Relaxed structures: Mn6TeSe5

One point defect at a time was put into Mn6TeSe5: Te-on-Mn antisite; Se vacancy (site 2 of 2). The perfect cell has 24 atoms. Its lattice was held, and the atoms relaxed.

Mn6TeSe5 (R32), spin-polarized, relaxed in PBE (GPAW):
{"group": "R32", "cell": {"a": 6.644, "c": 18.607}, "sites": [["Mn", "18f", 0.0052, 0.3509, 0.0849], ["Se", "6c", 0, 0, 0.3318], ["Se", "9e", 0, 0.666, 0.5], ["Te", "3a", 0, 0, 0]]}

A neutral Se vacancy (site 2 of 2) in Mn6TeSe5 (R32), 24-atom cell, spin-polarized, relaxed in PBE (GPAW):
{"group": "R3", "cell": {"a": 6.644, "c": 37.214}, "sites": [["Mn", "9b", 0.0117, 0.6907, 0.4164], ["Mn", "9b", 0.0216, 0.6799, 0.6697], ["Mn", "9b", 0.0246, 0.6791, 0.5008], ["Mn", "9b", 0.0428, 0.6817, 0.5806], ["Se", "3a", 0, 0, 0.4606], ["Se", "3a", 0, 0, 0.7897], ["Se", "3a", 0, 0, 0.9602], ["Se", "9b", 0.0002, 0.322, 0.3737], ["Se", "9b", 0.0118, 0.3443, 0.8755], ["Te", "3a", 0, 0, 0.1244], ["Te", "3a", 0, 0, 0.624]]}
